Mg6MnGa2 (P-62m)

The starting structure is a calculated one from the Alexandria database (agm002376238).

Method
The geometry is from r2SCAN (our DFT code, 500 eV cutoff) under symmetry constraints. Values from PBEsol (our DFT code) and the machine-learned potential SevenNet-0 follow a separate relaxation.

Computing times, on virtual CPUs of a shared AMD EPYC server
Method | k-points | One run
r2SCAN (our DFT code) | 5×5×11 | 82 s on 2 CPUs
r2SCAN (VASP) | 5×5×11 | not given
PBEsol (our DFT code) | 5×5×11 | 62 s on 1 CPU
MS1 (VASP) | 5×5×11 | not given
r2SCAN (our DFT code, second run) | 5×5×11 | 72 s on 1 CPU
HSE06 (our DFT code) | 5×5×10 | 2.3 min on 12 CPUs
SevenNet-0 | n/a | under 1 s on 1 CPU
PBEsol+DMFT (w2dynamics) | 10×6×6 | not given
One run is the wall time to compute the 9-atom cell from scratch, at fixed geometry with those k-points, plus any analysis of its bands, orbitals and charges, which differs between methods. DMFT's k-points and times are for primitive cells, which can have fewer atoms, and one run covers its bands and all the iterations of its loop.

r2SCAN tends to overstate a metal's moments. The formation energy's elemental references include antiferromagnetic fcc Mn. The density of states is a broadened average over interpolated bands, and can be 20% or more from the value at the Fermi level itself. Bulk Mg6MnGa2 was computed with parallel spins. At its relaxed geometry under PBEsol, the lower of two antiparallel starts ends about 25 meV per magnetic atom lower, so the moment, gap and stability given are not the ground state's. That test may not hold for r2SCAN, which finds much larger moments.

Properties
Property | r2SCAN | PBEsol | SevenNet-0
Formation energy (eV/atom) | −0.035 | 0.024 | −0.014
Spin moment per atom (μB) | 0.41 | 0.30 | n/a
Volume per atom (Å³) | 19.72 | 18.98 | 19.57
Bulk modulus (GPa) | n/a | 46 | 41
Density of states at E_F (states/eV per atom) | 0.47 | 0.57 | n/a
Shear modulus (GPa) | n/a | 30 | 14

It has no band gap in r2SCAN. It has none in HSE06 either. Dynamical mean-field theory (PBEsol+DMFT in w2dynamics; U = 6 eV and J = 0.76 eV on Mn d) describes the paramagnet at 600 K. Such results depend on U and J. The paramagnet is a metal whose carriers scatter strongly off the large moments of Mn, so no mass enhancement is given. It has unscreened d moments of up to 3.4 μB.

Stability
At 0 K, PBEsol finds no imaginary vibration at the zone centre, though SevenNet-0 finds a vibration that is very soft or unstable.

Structure
data_Mg6MnGa2
_symmetry_space_group_name_H-M 'P-62m'
_symmetry_Int_Tables_number 189
_cell_length_a 8.081
_cell_length_b 8.081
_cell_length_c 3.138
_cell_angle_alpha 90
_cell_angle_beta 90
_cell_angle_gamma 120
loop_
_atom_site_label
_atom_site_fract_x
_atom_site_fract_y
_atom_site_fract_z
Mg1 0 0.3672 0
Mg2 0 0.7039 0.5
Mn1 0 0 0
Ga1 0.3333 0.6667 0.5